Monoclinic BaY2SeS2 from first principles

BaY2SeS2 was built from BaY2S3 (P-3m1) by replacing 33.3% of the S by Se in an ordered pattern.

The geometry is from r2SCAN (VASP, 520 eV cutoff) under symmetry constraints. Values from PBEsol (VASP) and the machine-learned potential SevenNet-l3i5 follow a separate relaxation.

Computing times, on virtual CPUs of a shared AMD EPYC server
Method | k-points | One run
r2SCAN (VASP) | 7×7×7 | not given
r2SCAN (GPAW) | 7×7×7 | 26 min on 8 CPUs
PBEsol (VASP) | 7×7×7 | not given
SevenNet-l3i5 | n/a | under 1 s on 1 CPU
One run is the wall time to compute the 12-atom cell from scratch, at fixed geometry with those k-points, plus any analysis of its bands, orbitals and charges, which differs between methods.

The formation energy's elemental references include the S8 molecule. The density of states is a broadened average over interpolated bands, and can be 20% or more from the value at the Fermi level itself.

The crystal is monoclinic (C2/m). Its primitive cell in fractional coordinates:
a, b, c = 4.08, 7.088, 11.214 Å; α, β, γ = 108.45°, 100.48°, 90°
S 0.752 0.7517 0.504
S 0.248 0.2483 0.496
S 0.1015 0.4357 0.2031
S 0.8985 0.5643 0.7969
Se 0.6018 0.9341 0.2035
Se 0.3982 0.0659 0.7965
Y 0.8212 0.1642 0.6424
Y 0.3232 0.6476 0.6464
Y 0.1788 0.8358 0.3576
Y 0.6768 0.3524 0.3536
Ba 0 0 0
Ba 0.5 0.5 0

Method | Formation energy (eV/atom) | Volume per atom (Å³) | Bulk modulus (GPa) | Density of states within 0.4 eV of E_F (states/eV per atom)
r2SCAN | −2.252 | 25.16 | n/a | 0.38
PBEsol | −2.061 | 24.18 | n/a | 0.38
SevenNet-l3i5 | −1.966 | 25.46 | 65 | n/a

It has no band gap in r2SCAN, and the states at the Fermi level are mainly Y d.

At 0 K, SevenNet-l3i5 finds no imaginary vibration in a supercell of 24 atoms. Its r2SCAN energy of mixing from BaY2S3 and BaY2Se3 in the P-3m1 structure is +4 meV/atom.